Relaxed structures: ZrNi2Sn

Films of ZrNi2Sn with (10-10) faces were cut to different thicknesses. Each has the bulk's composition, and bare surfaces. Indices refer to the conventional cell of the ordered crystal (P63/mmc). The in-plane lattice was held at the bulk's, and all atoms relaxed.

The (10-10) surface of ZrNi2Sn (P63/mmc), 3.7 Å film, relaxed in r2SCAN:
8
Lattice="4.2468 0 0 0 8.1143 0 0 0 15.4427" pbc="T T F"
Ni 0 4.912 6.525
Ni 0 7.259 6.525
Zr 0 2.029 6.849
Sn 2.123 0 7.721
Sn 2.123 4.057 7.721
Zr 0 6.086 8.594
Ni 0 0.855 8.918
Ni 0 3.202 8.918

The (10-10) surface of ZrNi2Sn (P63/mmc), 7.3 Å film, relaxed in r2SCAN:
16
Lattice="4.2468 0 0 0 8.1143 0 0 0 19.1068" pbc="T T F"
Ni 0 4.94 6.704
Ni 0 7.231 6.704
Zr 0 2.029 6.902
Sn 2.123 0.008 7.514
Sn 2.123 4.049 7.514
Ni 0 0.704 9.043
Ni 0 3.353 9.043
Zr 0 6.086 9.041
Zr 2.123 2.029 10.066
Ni 2.123 4.761 10.064
Ni 2.123 7.41 10.064
Sn 0 4.065 11.593
Sn 0 8.107 11.593
Zr 2.123 6.086 12.205
Ni 2.123 0.883 12.403
Ni 2.123 3.174 12.403
